RbAg3Cl6 (Cmmm)

The starting structure is a calculated one from the Alexandria database (agm003581033).

Structure relaxed by r2SCAN in the program VASP. Also run on that structure: the hybrid HSE06 (VASP). Relaxed separately: PBEsol (GPAW) and the machine-learned potential PET-MAD-S 1.6.

Computing times, on virtual CPUs of a shared Intel Xeon server
Method | k-points | One run
r2SCAN (VASP) | 5×5×9 | not given
r2SCAN (GPAW) | 5×5×9 | 4.1 min on 8 CPUs
PBEsol (GPAW) | 5×5×9 | 3.2 min on 6 CPUs
OFR2 (VASP) | 5×5×9 | not given
HSE06 (VASP) | 6×6×8 | not given
PET-MAD-S 1.6 | n/a | under 1 s on 1 CPU
One run is the wall time to compute the 10-atom cell from scratch, at fixed geometry with those k-points, plus any analysis of its bands, orbitals and charges, which differs between methods. HSE06 (VASP) takes its exact exchange from every second k-point along each axis.

A machine-learned potential finds that this structure, once disturbed, distorts and gains at least 14 meV per atom. HSE06 tends to make a metal's bands too wide and its moments too large, so a GGA is often nearer to measurement. The density of states is a broadened average over interpolated bands, and can be 20% or more from the value at the Fermi level itself.

The crystal is orthorhombic (Cmmm). Its primitive cell in fractional coordinates:
a, b, c = 8.319, 8.319, 4.102 Å; α, β, γ = 90°, 90°, 112.02°
Cl 0.8143 0.1857 0.5
Cl 0.1857 0.8143 0.5
Cl 0.8102 0.5623 0
Cl 0.1898 0.4377 0
Cl 0.5623 0.8102 0
Cl 0.4377 0.1898 0
Rb 0 0 0
Ag 0.5 0.5 0
Ag 0 0.5 0.5
Ag 0.5 0 0.5

Property | r2SCAN | HSE06 | PBEsol | PET-MAD-S 1.6
Formation energy (eV/atom) | −0.900 | n/a | −0.760 | −0.917
Volume per atom (Å³) | 26.32 | n/a | 25.47 | 26.79
Density of states at E_F (states/eV per atom) | 0.38 | 0.16 | 0.37 | n/a

It has no band gap in r2SCAN, and the states at the Fermi level are mainly Cl p and Ag d. It has none in HSE06 either.

At 0 K, PET-MAD-S 1.6 finds it unstable, with imaginary vibration at the zone centre (down to 71i cm⁻¹).